Relaxed structures: MgAg2

Films of MgAg2 with (001) faces were cut to different thicknesses. Each has the bulk's composition, and bare surfaces. Indices refer to the conventional cell of the ordered crystal (Cmcm). On the hexagonal axes of the simpler crystal in which Mg and Ag aren't told apart, (001) is of the type {0001}. The in-plane lattice was held at the bulk's, and all atoms relaxed.

MgAg2 (Cmcm), relaxed in PBEsol (VASP):
{"group": "Cmcm", "cell": {"a": 8.803, "b": 4.926, "c": 4.766}, "sites": [["Ag", "8g", 0.1669, 0.1863, 0.25], ["Mg", "4c", 0, 0.301, 0.75]]}

The (001) surface of MgAg2 (Cmcm), 4.8 Å film, relaxed in PBEsol (VASP):
6
Lattice="5.0437 0.0049 0 -2.4106 4.297 0 0 0 15.38" pbc="T T F"
Mg -1.664 2.967 6.358
Ag 3.34 0.123 6.562
Ag 0.787 1.516 6.562
Ag 1.846 2.786 8.818
Ag -0.707 4.179 8.818
Mg -0.746 1.33 9.022

The (001) surface of MgAg2 (Cmcm), 7.1 Å film, relaxed in PBEsol (VASP):
9
Lattice="5.0437 0.0049 0 -2.4106 4.297 0 0 0 17.76" pbc="T T F"
Mg -1.667 2.971 6.334
Ag 3.331 0.099 6.545
Ag 0.812 1.511 6.545
Mg -0.749 1.335 8.88
Ag 1.833 2.801 8.88
Ag -0.713 4.198 8.88
Ag 3.331 0.099 11.215
Ag 0.812 1.511 11.215
Mg -1.667 2.971 11.426

The (001) surface of MgAg2 (Cmcm), 9.5 Å film, relaxed in PBEsol (VASP):
12
Lattice="5.0437 0.0049 0 -2.4106 4.297 0 0 0 20.14" pbc="T T F"
Mg -1.641 2.925 6.385
Ag 3.356 0.045 6.563
Ag 0.846 1.461 6.563
Mg -0.725 1.292 8.894
Ag 1.828 2.77 8.884
Ag -0.683 4.186 8.884
Mg -1.686 3.005 11.246
Ag 3.317 0.116 11.256
Ag 0.805 1.532 11.256
Ag 1.787 2.84 13.577
Ag -0.722 4.257 13.577
Mg -0.77 1.372 13.755

The (001) surface of MgAg2 (Cmcm), 11.9 Å film, relaxed in PBEsol (VASP):
15
Lattice="5.0437 0.0049 0 -2.4106 4.297 0 0 0 22.5201" pbc="T T F"
Mg -1.655 2.951 6.352
Ag 3.34 0.075 6.544
Ag 0.828 1.491 6.544
Mg -0.74 1.319 8.903
Ag 1.814 2.798 8.872
Ag -0.701 4.212 8.872
Ag 3.294 0.115 11.26
Ag 0.818 1.551 11.26
Mg -1.704 3.038 11.26
Mg -0.74 1.319 13.617
Ag 1.814 2.798 13.648
Ag -0.701 4.212 13.648
Ag 3.34 0.075 15.976
Ag 0.828 1.491 15.976
Mg -1.655 2.951 16.168
